Relaxed structures: WSe2

A second layer was laid on a sheet of WSe2, in different stackings. The atoms and the in-plane lattice relaxed, and the threefold axis kept the layers from sliding.

A sheet of WSe2, two layers, turned 180°, Se over Se, relaxed in rev-vdW-DF2 (VASP):
6
Lattice="3.2997 0 0 -1.6498 2.8576 0 0 0 23.4346" pbc="T T F"
Se 0 0 6.46
W 0 1.905 8.146
Se 0 0 9.834
Se 0 0 13.6
W 1.65 0.953 15.288
Se 0 0 16.974
